Relaxed structures: SnO2

In SnO2, a fraction x of the Sn atoms was replaced by W. Every composition used one cell of 12 atoms with 4 of these sites, and the atoms and the lattice relaxed.

Sn3WO8 (Immm), relaxed in r2SCAN:
{"group": "Immm", "cell": {"a": 6.509, "b": 6.657, "c": 6.675}, "sites": [["O", "4i", 0, 0, 0.1938], ["O", "4j", 0, 0.5, 0.295], ["O", "8n", 0.2431, 0.3105, 0], ["Sn", "2c", 0, 0, 0.5], ["Sn", "4e", 0.2459, 0, 0], ["W", "2d", 0, 0.5, 0]]}

SnWO4 (I41md), relaxed in r2SCAN:
{"group": "I4_1md", "cell": {"a": 6.656, "c": 6.502}, "sites": [["O", "8b", 0, 0.3019, 0.0157], ["O", "8b", 0, 0.3117, 0.486], ["Sn", "4a", 0, 0, 0.4957], ["W", "4a", 0, 0, 0.0008]]}

SnW3O8 (Immm), relaxed in r2SCAN:
{"group": "Immm", "cell": {"a": 5.866, "b": 6.751, "c": 6.95}, "sites": [["O", "4i", 0, 0, 0.2772], ["O", "4j", 0, 0.5, 0.1913], ["O", "8n", 0.2441, 0.2075, 0], ["Sn", "2b", 0, 0.5, 0.5], ["W", "2a", 0, 0, 0], ["W", "4f", 0.2205, 0, 0.5]]}

SnW3O8 (Immm), relaxed in PBEsol:
{"group": "Immm", "cell": {"a": 5.894, "b": 6.729, "c": 6.939}, "sites": [["O", "4i", 0, 0, 0.2789], ["O", "4j", 0, 0.5, 0.1874], ["O", "8n", 0.2407, 0.2078, 0], ["Sn", "2b", 0, 0.5, 0.5], ["W", "2a", 0, 0, 0], ["W", "4f", 0.2227, 0, 0.5]]}
